Relaxed structures: Al7PAs6

In Al7PAs6, every Al atom was replaced by Ga or In. Each began in the structure of Al7PAs6, and the atoms and the lattice relaxed within its symmetry.

Ga7PAs6 (R3m), held on the lattice of Al7PAs6, relaxed in r2SCAN (VASP):
{"group": "R3m", "cell": {"a": 3.993, "c": 68.461}, "sites": [["As", "3a", 0, 0, 0.1077], ["As", "3a", 0, 0, 0.2491], ["As", "3a", 0, 0, 0.393], ["As", "3a", 0, 0, 0.6784], ["As", "3a", 0, 0, 0.8223], ["As", "3a", 0, 0, 0.9637], ["Ga", "3a", 0, 0, 0.1436], ["Ga", "3a", 0, 0, 0.285], ["Ga", "3a", 0, 0, 0.4289], ["Ga", "3a", 0, 0, 0.5703], ["Ga", "3a", 0, 0, 0.7143], ["Ga", "3a", 0, 0, 0.8583], ["Ga", "3a", 0, 0, 0.9996], ["P", "3a", 0, 0, 0.5357]]}

Ga7PAs6 (R3m), held on the lattice of Al7PAs6, relaxed in PBEsol (VASP):
{"group": "R3m", "cell": {"a": 3.996, "c": 68.504}, "sites": [["As", "3a", 0, 0, 0.1077], ["As", "3a", 0, 0, 0.2491], ["As", "3a", 0, 0, 0.3931], ["As", "3a", 0, 0, 0.6784], ["As", "3a", 0, 0, 0.8224], ["As", "3a", 0, 0, 0.9637], ["Ga", "3a", 0, 0, 0.1436], ["Ga", "3a", 0, 0, 0.2849], ["Ga", "3a", 0, 0, 0.429], ["Ga", "3a", 0, 0, 0.5703], ["Ga", "3a", 0, 0, 0.7143], ["Ga", "3a", 0, 0, 0.8583], ["Ga", "3a", 0, 0, 0.9996], ["P", "3a", 0, 0, 0.5357]]}
